Relaxed structures: GeSc2S2Te2

In GeSc2S2Te2, every Sc atom was replaced by As, In or Bi. Each began in the structure of GeSc2S2Te2, and the atoms and the lattice relaxed within its symmetry.

GeIn2S2Te2 (I-4m2), held on the lattice of GeSc2S2Te2, relaxed in PBEsol (GPAW):
{"group": "I-4m2", "cell": {"a": 5.65, "c": 10.333}, "sites": [["Ge", "2a", 0, 0, 0], ["In", "2b", 0, 0, 0.5], ["In", "2d", 0, 0.5, 0.75], ["S", "4e", 0, 0, 0.2443], ["Te", "4f", 0, 0.5, 0.0295]]}
